TiPtS4 (I41md)

This crystal was built from TiPtO4 (I41md) by replacing O by S.

The geometry is from r2SCAN (our DFT code, 500 eV cutoff) under symmetry constraints. Single-point runs followed with the hybrid HSE06 (our DFT code). Values from PBEsol (our DFT code) and the machine-learned potential SevenNet-0 follow a separate relaxation.

Computing times, on virtual CPUs of a shared Intel Xeon server
Method | k-points | One run
r2SCAN (our DFT code) | 8×8×8 | 5.3 min on 2 CPUs
r2SCAN (VASP) | 8×8×8 | not given
PBEsol (our DFT code) | 8×8×8 | 3.1 min on 2 CPUs
mBEEF (VASP) | 8×8×8 | not given
r2SCAN (our DFT code, second run) | 8×8×8 | 3.3 min on 4 CPUs
HSE06 (our DFT code) | 8×8×8 | 5.5 min on 16 CPUs
HSEsol (our DFT code) | 8×8×8 | 6.8 min on 16 CPUs
SevenNet-0 | n/a | under 1 s on 1 CPU
PBEsol+DMFT (w2dynamics) | 6×6×6 | not given
One run is the wall time to compute the 12-atom cell from scratch, at fixed geometry with those k-points, plus any analysis of its bands, orbitals and charges, which differs between methods. DMFT's k-points and times are for primitive cells, which can have fewer atoms, and one run covers its bands and all the iterations of its loop.

The formation energy's elemental references include the S8 molecule. HSE06 tends to make a metal's bands too wide and its moments too large, so a GGA is often nearer to measurement. The density of states is a broadened average over interpolated bands, and can be 20% or more from the value at the Fermi level itself.

The crystal is tetragonal, I41md (No. 109), with a = 7.950 Å, c = 7.241 Å. Its sites are S 8b (0, 0.301, 0.248), 8b (0.192, 0, 0.498); Ti 4a (0, 0, 0.230); Pt 4a (0, 0, 0.756).

At 0 K, SevenNet-0 finds it unstable, with imaginary vibration at the zone centre (down to 79i cm⁻¹).

Method | Formation energy (eV/atom) | Volume per atom (Å³) | Density of states within 0.4 eV of E_F (states/eV per atom)
r2SCAN | −0.736 | 19.07 | 0.45
HSE06 | n/a | n/a | 0.15
PBEsol | −0.656 | 18.59 | 0.51
SevenNet-0 | −0.621 | 18.87 | n/a

It has no band gap in r2SCAN. It has none in HSE06 or HSEsol either. Dynamical mean-field theory (PBEsol+DMFT in w2dynamics; U = 4.6 eV and J = 0.57 eV on Ti d; a static U of 3 eV on S p) describes the paramagnet at 600 K. Such results depend on U and J, and some true Mott insulators stay metals. The paramagnet is a Fermi liquid. It has a mass enhancement of 1.0 and no large unscreened d moment.